Relaxed structures: NiAlP

In NiAlP, every Al atom was replaced by Si, Ga or Sn. Each began in the structure of NiAlP, and the atoms and the lattice relaxed within its symmetry.

NiAlP (F-43m), relaxed in r2SCAN (VASP):
{"group": "F-43m", "cell": {"a": 5.425}, "sites": [["Al", "4c", 0.25, 0.25, 0.25], ["Ni", "4a", 0, 0, 0], ["P", "4d", 0.25, 0.25, 0.75]]}

NiAlP (F-43m), relaxed in SOGGA11 (VASP):
{"group": "F-43m", "cell": {"a": 5.552}, "sites": [["Al", "4c", 0.25, 0.25, 0.25], ["Ni", "4a", 0, 0, 0], ["P", "4d", 0.25, 0.25, 0.75]]}

NiAlP (F-43m), relaxed in LDA (GPAW):
{"group": "F-43m", "cell": {"a": 5.388}, "sites": [["Al", "4c", 0.25, 0.25, 0.25], ["Ni", "4a", 0, 0, 0], ["P", "4d", 0.25, 0.25, 0.75]]}

NiAlP (F-43m), relaxed in BLYP (SIESTA):
{"group": "F-43m", "cell": {"a": 5.589}, "sites": [["Al", "4c", 0.25, 0.25, 0.25], ["Ni", "4a", 0, 0, 0], ["P", "4d", 0.25, 0.25, 0.75]]}

NiSiP (F-43m), relaxed in PBEsol (VASP):
{"group": "F-43m", "cell": {"a": 5.452}, "sites": [["Ni", "4a", 0, 0, 0], ["P", "4d", 0.25, 0.25, 0.75], ["Si", "4c", 0.25, 0.25, 0.25]]}

NiSiP (F-43m), relaxed in SOGGA11 (VASP):
{"group": "F-43m", "cell": {"a": 5.584}, "sites": [["Ni", "4a", 0, 0, 0], ["P", "4d", 0.25, 0.25, 0.75], ["Si", "4c", 0.25, 0.25, 0.25]]}

NiSiP (F-43m), relaxed in LDA (GPAW):
{"group": "F-43m", "cell": {"a": 5.419}, "sites": [["Ni", "4a", 0, 0, 0], ["P", "4d", 0.25, 0.25, 0.75], ["Si", "4c", 0.25, 0.25, 0.25]]}

NiGaP (F-43m), relaxed in PBEsol (VASP):
{"group": "F-43m", "cell": {"a": 5.494}, "sites": [["Ga", "4c", 0.25, 0.25, 0.25], ["Ni", "4a", 0, 0, 0], ["P", "4d", 0.25, 0.25, 0.75]]}

NiGaP (F-43m), relaxed in SOGGA11 (VASP):
{"group": "F-43m", "cell": {"a": 5.644}, "sites": [["Ga", "4c", 0.25, 0.25, 0.25], ["Ni", "4a", 0, 0, 0], ["P", "4d", 0.25, 0.25, 0.75]]}

NiGaP (F-43m), relaxed in LDA (GPAW):
{"group": "F-43m", "cell": {"a": 5.452}, "sites": [["Ga", "4c", 0.25, 0.25, 0.25], ["Ni", "4a", 0, 0, 0], ["P", "4d", 0.25, 0.25, 0.75]]}

NiGaP (F-43m), relaxed in BLYP (SIESTA):
{"group": "F-43m", "cell": {"a": 5.694}, "sites": [["Ga", "4c", 0.25, 0.25, 0.25], ["Ni", "4a", 0, 0, 0], ["P", "4d", 0.25, 0.25, 0.75]]}

NiSnP (F-43m), unstable to distortion according to a learned potential, relaxed in PBEsol (VASP):
{"group": "F-43m", "cell": {"a": 5.878}, "sites": [["Ni", "4a", 0, 0, 0], ["P", "4d", 0.25, 0.25, 0.75], ["Sn", "4c", 0.25, 0.25, 0.25]]}

NiSnP (F-43m), unstable to distortion according to a learned potential, relaxed in SOGGA11 (VASP):
{"group": "F-43m", "cell": {"a": 6.02}, "sites": [["Ni", "4a", 0, 0, 0], ["P", "4d", 0.25, 0.25, 0.75], ["Sn", "4c", 0.25, 0.25, 0.25]]}

NiSnP (F-43m), unstable to distortion according to a learned potential, relaxed in LDA (GPAW):
{"group": "F-43m", "cell": {"a": 5.822}, "sites": [["Ni", "4a", 0, 0, 0], ["P", "4d", 0.25, 0.25, 0.75], ["Sn", "4c", 0.25, 0.25, 0.25]]}

NiGaP (F-43m), held on the lattice of NiAlP, spin-polarized, relaxed in r2SCAN (VASP):
{"group": "F-43m", "cell": {"a": 5.425}, "sites": [["Ga", "4c", 0.25, 0.25, 0.25], ["Ni", "4a", 0, 0, 0], ["P", "4d", 0.25, 0.25, 0.75]]}

NiGaP (F-43m), held on the lattice of NiAlP, spin-polarized, relaxed in PBEsol (VASP):
{"group": "F-43m", "cell": {"a": 5.428}, "sites": [["Ga", "4c", 0.25, 0.25, 0.25], ["Ni", "4a", 0, 0, 0], ["P", "4d", 0.25, 0.25, 0.75]]}

NiGaP (F-43m), held on the lattice of NiAlP, spin-polarized, relaxed in SOGGA11 (VASP):
{"group": "F-43m", "cell": {"a": 5.552}, "sites": [["Ga", "4c", 0.25, 0.25, 0.25], ["Ni", "4a", 0, 0, 0], ["P", "4d", 0.25, 0.25, 0.75]]}

NiGaP (F-43m), held on the lattice of NiAlP, spin-polarized, relaxed in LDA (GPAW):
{"group": "F-43m", "cell": {"a": 5.388}, "sites": [["Ga", "4c", 0.25, 0.25, 0.25], ["Ni", "4a", 0, 0, 0], ["P", "4d", 0.25, 0.25, 0.75]]}
